K2CdPbO4 (I-42m)

This crystal was modelled from Li2CdPbO4 (I-42m) by replacing Li by K.

We optimised the atoms and lattice with plane-wave r2SCAN in our DFT code, keeping the symmetry. We then ran the hybrid HSE06 (our DFT code) and the hybrid CAM-B3LYP+SOC (our DFT code) on the result. For comparison we relaxed it with PBEsol (our DFT code).

Computing times, on virtual CPUs of a shared AMD EPYC server
Method | k-points | One run
r2SCAN (our DFT code) | 10×10×10 | 2.6 min on 1 CPU
r2SCAN (VASP) | 10×10×10 | not given
PBEsol (our DFT code) | 10×10×10 | 76 s on 1 CPU
r2SCAN+rVV10 (VASP) | 10×10×10 | not given
TASK (VASP) | 10×10×10 | not given
CAM-B3LYP+SOC (our DFT code) | 6×6×6 | 6 min on 12 CPUs
HSE06 (our DFT code) | 6×6×6 | 55 s on 4 CPUs
One run is the wall time to compute the 8-atom cell from scratch, at fixed geometry with those k-points, plus any analysis of its bands, orbitals and charges, which differs between methods.

The cell's proportions changed by 62% as it relaxed. A machine-learned potential finds that this structure, once disturbed, distorts and gains at least 102 meV per atom. CAM-B3LYP is a long-range-corrected hybrid that was made for molecules, and leaves out a solid's screening. CAM-B3LYP typically makes a semiconductor's gap 2.5 eV too wide.

Property | Method and value
Band gap (eV) | r2SCAN gives 1.36, HSE06 gives 2.35, PBEsol gives 0.98, CAM-B3LYP+SOC gives 5.16
Formation energy (eV/atom) | r2SCAN gives −1.229, PBEsol gives −1.121
Volume per atom (Å³) | r2SCAN gives 19.60, PBEsol gives 19.40
Harmonic-mean electron mass (m_e) | r2SCAN gives 0.398, PBEsol gives 0.374
Highest TO phonon at Γ (cm⁻¹) | PBEsol gives 543

In r2SCAN the gap is indirect; the valence edge is mainly O p. TASK in the program VASP disagrees on the harmonic-mean electron mass, giving 0.647 m_e.

At 0 K, PBEsol finds almost no stiffness against one strain.

data_K2CdPbO4
_symmetry_space_group_name_H-M 'I-42m'
_symmetry_Int_Tables_number 121
_cell_length_a 5.044
_cell_length_b 5.044
_cell_length_c 12.327
_cell_angle_alpha 90
_cell_angle_beta 90
_cell_angle_gamma 90
loop_
_atom_site_label
_atom_site_fract_x
_atom_site_fract_y
_atom_site_fract_z
K1 0 0.5 0.25
O1 0.2611 0.2611 0.4026
Cd1 0 0 0.5
Pb1 0 0 0

K has 4 O at 2.59 Å; Cd has 4 O at 2.22 Å; Pb has 4 O at 2.08 Å.